Tetragonal Sr4ZnCdSi4O2S12 from first principles

Sr4ZnCdSi4O2S12 was modelled from Sr2ZnGe2OS6 (P-421m) by replacing 50% of the Zn by Cd in an ordered pattern, then replacing Ge by Si.

We optimised the atoms and lattice with plane-wave HSE06, keeping the symmetry. For comparison we relaxed it with r2SCAN and the machine-learned potential MACE-MPA-0.

Computing times, on virtual CPUs of a shared AMD EPYC server
Method | k-points | One run
HSE06 | 2×2×3 | 2.3 min on 2 CPUs
r2SCAN | 3×3×4 | 2.3 min on 1 CPU
r2SCAN+rVV10 | 3×3×4 | 38 s on 2 CPUs
MACE-MPA-0 | n/a | under 1 s on 1 CPU
One run is the wall time to compute the 24-atom cell from scratch, at fixed geometry with those k-points, plus any analysis of its bands, orbitals and charges, which differs between methods. Semilocal runs correct the energies, forces and stresses of HSE06 for a coarse k-mesh, and a single run's time leaves them out.

The formation energy's elemental references include the S8 molecule. The HSE06 k-mesh is coarse, which can put its gap about 0.05 eV off.

data_Sr4ZnCdSi4O2S12
_symmetry_space_group_name_H-M 'P-4'
_symmetry_Int_Tables_number 81
_cell_length_a 9.452
_cell_length_b 9.452
_cell_length_c 6.214
_cell_angle_alpha 90
_cell_angle_beta 90
_cell_angle_gamma 90
loop_
_atom_site_label
_atom_site_fract_x
_atom_site_fract_y
_atom_site_fract_z
O1 0 0.5 0.1619
S1 0.6363 0.1324 0.2528
S2 0.0618 0.1974 0.2515
S3 0.3131 0.4454 0.2338
Cd1 0 0 0
Zn1 0.5 0.5 0
Si1 0.1208 0.3829 0.0789
Sr1 0.3406 0.1659 0.4799

Sr has 7 S at 3.01 to 3.18 Å; Zn has 4 S at 2.34 Å; Cd has 4 S at 2.50 Å.

At 0 K, PBEsol in a DFT program finds no imaginary vibration at the zone centre.

Property | HSE06 | r2SCAN | MACE-MPA-0
Band gap (eV) | 4.37 | 3.72 | n/a
Formation energy (eV/atom) | −1.632 | −1.720 | −1.491
Volume per atom (Å³) | 23.13 | 22.96 | 23.46
Bulk modulus (GPa) | 44 | 46 | 41
Harmonic-mean electron mass (m_e) | 0.367 | 0.397 | n/a
Harmonic-mean hole mass (m_e) | 1.28 | n/a | n/a

In HSE06 the gap is indirect.